Relaxed structures from a DFT study of interstitial F in HfO2 (P42/nmc)

They can include metastable forms and reference structures, such as a clean host or a free molecule. Learned potentials proposed many of the starting structures, and made any amorphous part.

A periodic cell (FHf20O40, charge +4, net moment 1 μB), relaxed in DD-RSH-CAM:
61
Lattice="3.5764 7.1528 -5.2019 3.5764 7.1528 5.2019 7.1528 -3.5764 -5.2019" pbc="T T T"
O 9.641 2.694 -8.002
O 8.021 4.526 -7.47
Hf 9.862 4.535 -6.582
Hf 6.216 4.233 -6.498
O 9.749 6.345 -5.507
O 6.248 2.544 -5.353
O 9.775 2.78 -5.41
O 13.428 9.921 -5.405
O 7.872 8.076 -5.097
O 8.012 0.871 -4.998
O 11.613 8.118 -5.003
O 4.614 4.535 -4.948
O 7.838 4.527 -4.815
Hf 8.259 6.383 -4.074
Hf 8.09 -0.925 -3.971
Hf 4.557 2.673 -3.966
Hf 8.002 2.604 -3.949
Hf 4.204 6.259 -3.887
Hf 11.727 6.378 -3.892
F 6.214 6.487 -3.893
Hf 11.473 9.872 -3.876
Hf 7.945 9.855 -3.81
O 6.345 -0.934 -2.861
O 2.818 2.849 -2.776
O 6.236 2.8 -2.752
O 9.858 2.846 -2.831
O 9.87 6.137 -2.848
O 6.146 9.792 -2.759
O 9.782 9.782 -2.719
O 4.522 0.892 -2.499
O 4.487 7.869 -2.456
O 7.973 7.969 -2.45
O 8.062 1.021 -2.411
O 11.556 7.953 -2.365
O 4.467 4.817 -2.295
O 7.439 5.298 -2.331
O 7.972 11.455 -2.304
O 8.087 4.296 -1.877
O 2.568 -0.846 -1.539
Hf 6.285 0.974 -1.359
Hf 2.817 1.234 -1.368
Hf 10.224 4.46 -1.384
Hf 2.614 4.597 -1.321
Hf 9.744 7.935 -1.314
Hf 6.233 11.699 -1.298
Hf 6.221 8.198 -1.239
Hf 5.999 4.416 -0.997
O 6.042 6.37 -0.323
O 2.688 2.839 -0.159
O 9.771 6.146 -0.235
O 6.3 9.935 -0.155
O 6.093 2.592 -0.099
O 1.023 0.901 0.059
O 4.401 8.235 0.103
O 7.998 8.021 0.162
O 4.416 4.525 0.334
O 7.675 4.504 0.44
Hf 4.378 6.459 1.119
Hf 8.155 6.252 1.308
O 6.2 6.166 2.251
O 4.68 8.147 2.626

A periodic cell (FHf20O40, atomic moments summing to 0.9 μB), relaxed in r2SCAN:
61
Lattice="3.5764 7.1528 -5.2019 3.5764 7.1528 5.2019 7.1528 -3.5764 -5.2019" pbc="T T T"
O 9.912 2.595 -8.044
O 8.226 4.468 -7.607
Hf 6.439 4.565 -6.607
Hf 9.911 4.319 -6.419
O 10.197 6.206 -5.764
O 9.81 2.519 -5.453
O 6.173 6.225 -5.452
O 13.397 9.891 -5.473
O 6.278 2.868 -5.448
O 7.488 -2.316 -4.963
O 7.9 0.842 -5.019
O 8.155 4.528 -5.005
O 8.268 7.862 -5.031
O 11.731 8.061 -4.952
O 4.222 4.53 -4.646
F 6.032 8.055 -4.098
Hf 11.558 6.235 -4.047
Hf 4.411 6.488 -4.03
Hf 8.123 9.671 -4.022
Hf 11.646 9.834 -3.951
Hf 8.048 2.687 -3.918
Hf 8.267 -0.811 -3.757
Hf 4.413 2.735 -3.756
Hf 7.846 6.191 -3.795
O 6.315 -0.591 -3.138
O 9.796 5.945 -3.141
O 6.293 2.553 -2.916
O 9.821 2.805 -2.92
O 2.537 2.626 -2.836
O 6.037 6.018 -2.784
O 9.795 9.892 -2.816
O 6.519 10.019 -2.739
O 8.197 0.917 -2.375
O 7.931 4.427 -2.378
O 8.058 7.886 -2.38
O 11.48 8.042 -2.415
O 4.452 0.981 -2.336
O 4.472 8.158 -2.336
O 4.416 4.072 -2.035
O 8.124 11.964 -2.048
Hf 9.807 4.428 -1.468
Hf 6.32 0.857 -1.43
Hf 2.535 4.409 -1.412
Hf 2.774 0.923 -1.274
Hf 6.274 8.041 -1.273
Hf 6.211 4.46 -1.195
Hf 9.794 8.28 -1.248
Hf 6.345 11.594 -1.177
O 9.509 6.299 -0.602
O 6.326 2.59 -0.261
O 6.373 6.301 -0.267
O 2.773 2.752 -0.216
O 6.219 9.773 -0.227
O 8.097 8.162 0.236
O 7.983 4.445 0.256
O 4.49 7.914 0.293
O 4.766 4.433 0.534
Hf 8.115 6.287 1.178
Hf 4.553 6.21 1.471
O 6.432 6.255 2.344
O 4.558 7.858 2.994

A periodic cell (FHf20O40, atomic moments summing to 0.9 μB), relaxed in r2SCAN:
61
Lattice="3.5764 7.1528 -5.2019 3.5764 7.1528 5.2019 7.1528 -3.5764 -5.2019" pbc="T T T"
O 9.917 2.603 -8.039
O 8.211 4.454 -7.589
Hf 6.426 4.567 -6.597
Hf 9.899 4.308 -6.421
O 10.195 6.198 -5.788
O 13.361 9.893 -5.466
O 9.786 2.511 -5.445
O 6.294 2.874 -5.436
O 6.16 6.244 -5.449
O 7.613 -2.39 -4.997
O 7.898 0.822 -5.016
O 8.154 4.541 -4.987
O 8.302 7.858 -5.031
O 11.717 8.048 -4.946
O 4.229 4.529 -4.658
Hf 11.558 6.208 -4.061
Hf 4.43 6.486 -4.02
F 6.142 8.059 -4.012
Hf 8.115 9.659 -4.021
Hf 11.65 9.833 -3.954
Hf 8.042 2.685 -3.914
Hf 8.282 -0.833 -3.769
Hf 4.412 2.738 -3.758
Hf 7.848 6.202 -3.796
O 6.322 -0.628 -3.183
O 9.79 5.968 -3.133
O 6.285 2.546 -2.91
O 9.817 2.808 -2.917
O 2.537 2.647 -2.84
O 6.043 6.011 -2.771
O 9.777 9.899 -2.817
O 6.519 10.046 -2.732
O 8.187 0.918 -2.378
O 7.936 4.424 -2.361
O 8.068 7.89 -2.363
O 11.488 8.078 -2.414
O 4.467 8.155 -2.35
O 4.438 0.958 -2.336
O 4.416 4.084 -2.041
O 8.113 11.975 -2.046
Hf 9.823 4.415 -1.46
Hf 6.313 0.865 -1.426
Hf 2.535 4.411 -1.41
Hf 2.744 0.921 -1.28
Hf 6.273 8.043 -1.289
Hf 6.218 4.464 -1.186
Hf 9.807 8.299 -1.248
Hf 6.328 11.598 -1.171
O 9.517 6.313 -0.622
O 6.338 2.594 -0.263
O 6.361 6.313 -0.26
O 2.765 2.739 -0.22
O 6.203 9.766 -0.233
O 8.09 8.174 0.239
O 7.98 4.465 0.273
O 4.465 7.902 0.272
O 4.746 4.423 0.526
Hf 8.089 6.311 1.179
Hf 4.542 6.204 1.463
O 6.413 6.241 2.347
O 4.557 7.892 2.937
